Pt2GaAs (Pmn21)

This crystal was derived from Ni2GaAs (Pmn21; itself made from NiGe by substitution) by replacing Ni by Pt.

Method
VASP relaxed the cell in PBEsol, with PBE PAW potentials (Ga_d, As, Pt), a 450 eV cutoff, Gaussian smearing of 0.1 eV. A copy was also relaxed with the machine-learned potential PET-OMat-S.

Computing times, on virtual CPUs of a shared server
Method | k-points | One run
PBEsol (VASP) | 11×7×7 | 2.6 min on 2 CPUs
PET-OMat-S | n/a | under 1 s on 1 CPU
One run is the wall time to compute the 8-atom cell from scratch, at fixed geometry with those k-points, plus any analysis of its bands, orbitals and charges, which differs between methods.

The density of states is a broadened average over interpolated bands, and can be 20% or more from the value at the Fermi level itself.

Structure
data_Pt2GaAs
_symmetry_space_group_name_H-M 'Pmn21'
_symmetry_Int_Tables_number 31
_cell_length_a 3.744
_cell_length_b 5.697
_cell_length_c 6.091
_cell_angle_alpha 90
_cell_angle_beta 90
_cell_angle_gamma 90
loop_
_atom_site_label
_atom_site_fract_x
_atom_site_fract_y
_atom_site_fract_z
Pt1 0 0.7531 0.8056
Pt2 0 0.2535 0.6853
Ga1 0 0.4416 0.094
As1 0 0.9238 0.4151

Properties
Property | PBEsol | PET-OMat-S
Formation energy (eV/atom) | −0.494 | −0.474
Volume per atom (Å³) | 16.24 | 16.91
Bulk modulus (GPa) | n/a | 139
Density of states within 0.4 eV of E_F (states/eV per atom) | 0.31 | n/a

It has no band gap in PBEsol, and the states at the Fermi level are mainly Pt d.

Stability
At 0 K, PET-OMat-S finds no imaginary vibration in a supercell of 64 atoms.